Relaxed structures: Mg2Pb3S4Se

Biaxial strain was applied to Mg2Pb3S4Se in the (001) plane. Positive strain is tensile. Indices refer to the conventional cell of the ordered crystal (Imm2). The atoms and the rest of the lattice relaxed, so that the only stress is the imposed one.

Mg2Pb3S4Se (Imm2), +1% biaxial strain in the (001) plane, relaxed in PBEsol (VASP):
{"group": "Imm2", "cell": {"a": 3.998, "b": 5.841, "c": 20.125}, "sites": [["Mg", "2a", 0, 0, 0.2099], ["Mg", "2a", 0, 0, 0.3974], ["Pb", "2a", 0, 0, 0.5974], ["Pb", "2a", 0, 0, 0.7987], ["Pb", "2a", 0, 0, 0.9988], ["S", "2b", 0, 0.5, 0.1975], ["S", "2b", 0, 0.5, 0.4004], ["S", "2b", 0, 0.5, 0.8012], ["S", "2b", 0, 0.5, 0.979], ["Se", "2b", 0, 0.5, 0.6198]]}

Mg2Pb3S4Se (Imm2), +2% biaxial strain in the (001) plane, relaxed in PBEsol (VASP):
{"group": "Imm2", "cell": {"a": 4.037, "b": 5.899, "c": 19.993}, "sites": [["Mg", "2a", 0, 0, 0.2097], ["Mg", "2a", 0, 0, 0.3977], ["Pb", "2a", 0, 0, 0.5975], ["Pb", "2a", 0, 0, 0.7987], ["Pb", "2a", 0, 0, 0.9987], ["S", "2b", 0, 0.5, 0.1974], ["S", "2b", 0, 0.5, 0.4004], ["S", "2b", 0, 0.5, 0.8011], ["S", "2b", 0, 0.5, 0.9793], ["Se", "2b", 0, 0.5, 0.6194]]}

Mg2Pb3S4Se (Imm2), +3% biaxial strain in the (001) plane, relaxed in PBEsol (VASP):
{"group": "Imm2", "cell": {"a": 4.077, "b": 5.957, "c": 19.868}, "sites": [["Mg", "2a", 0, 0, 0.2095], ["Mg", "2a", 0, 0, 0.398], ["Pb", "2a", 0, 0, 0.5976], ["Pb", "2a", 0, 0, 0.7987], ["Pb", "2a", 0, 0, 0.9986], ["S", "2b", 0, 0.5, 0.1974], ["S", "2b", 0, 0.5, 0.4005], ["S", "2b", 0, 0.5, 0.801], ["S", "2b", 0, 0.5, 0.9796], ["Se", "2b", 0, 0.5, 0.6191]]}

Mg2Pb3S4Se (Imm2), +3% biaxial strain in the (001) plane, other dimensions held, relaxed in PBEsol (VASP):
{"group": "Imm2", "cell": {"a": 4.077, "b": 5.957, "c": 20.263}, "sites": [["Mg", "2a", 0, 0, 0.2092], ["Mg", "2a", 0, 0, 0.3986], ["Pb", "2a", 0, 0, 0.5992], ["Pb", "2a", 0, 0, 0.7989], ["Pb", "2a", 0, 0, 0.9977], ["S", "2b", 0, 0.5, 0.1977], ["S", "2b", 0, 0.5, 0.4002], ["S", "2b", 0, 0.5, 0.8005], ["S", "2b", 0, 0.5, 0.979], ["Se", "2b", 0, 0.5, 0.619]]}
